Computed properties of Mg3S2Te (Immm)

Mg3S2Te was modelled from Pb3S2Te (C2/c) by rearranging the S and Te atoms into a pattern of space group Immm, then replacing Pb by Mg.

How was it computed?
We optimised the atoms and lattice with plane-wave r2SCAN in VASP, keeping the symmetry. We then ran the hybrid HSE06 (VASP) on the result. For comparison we relaxed it with PBEsol (VASP).

Computing times, on virtual CPUs of a shared Intel Xeon server
Method | k-points | One run
r2SCAN (VASP) | 11×11×11 | not given
r2SCAN (GPAW) | 11×11×11 | 19 min on 8 CPUs
PBEsol (VASP) | 11×11×11 | not given
TPSS (VASP) | 11×11×11 | not given
r2SCAN-L (VASP) | 11×11×11 | not given
HSE06 (VASP) | 10×10×10 | not given
B3PW91 (VASP) | 4×4×4 | not given
One run is the wall time to compute the 6-atom cell from scratch, at fixed geometry with those k-points, plus any analysis of its bands, orbitals and charges, which differs between methods. HSE06 (VASP) takes its exact exchange from every second k-point along each axis. Semilocal runs correct the energies, forces and stresses of B3PW91 (VASP) for a coarse k-mesh, and a single run's time leaves them out.

Spin-orbit coupling is left out of the properties listed below, though the crystal holds Te. The formation energy's elemental references include the S8 molecule.

Where are the atoms?
{"space_group": "Immm (No. 71)", "abc_angstrom": [3.837, 5.517, 11.594], "angles": [90, 90, 90], "sites": [["S", "4j", 0.5, 0, 0.1666], ["Te", "2d", 0, 0.5, 0], ["Mg", "4i", 0, 0, 0.3116], ["Mg", "2a", 0, 0, 0]]}

Mg has 4 S at 2.55 to 2.77 and 2 Te at 2.76 to 2.91 Å.

What does the calculation predict?
Band gap (eV): r2SCAN gives 1.44, HSE06 gives 1.62, PBEsol gives 0.86
Formation energy (eV/atom): r2SCAN gives −1.367, PBEsol gives −1.195
Volume per atom (Å³): r2SCAN gives 20.45, PBEsol gives 20.18
Bulk modulus (GPa): PBEsol gives 65
Harmonic-mean hole mass (m_e): r2SCAN gives 0.43
Shear modulus (GPa): PBEsol gives 43

In r2SCAN the gap is nearly direct; the valence edge is mainly Te p; the conduction edge is mainly Mg s. The hybrid B3PW91 in the program VASP disagrees on the band gap, giving 2.07 eV.

What is known of its stability?
At 0 K, local-orbital PBEsol in the program SIESTA finds no imaginary vibration at the zone centre.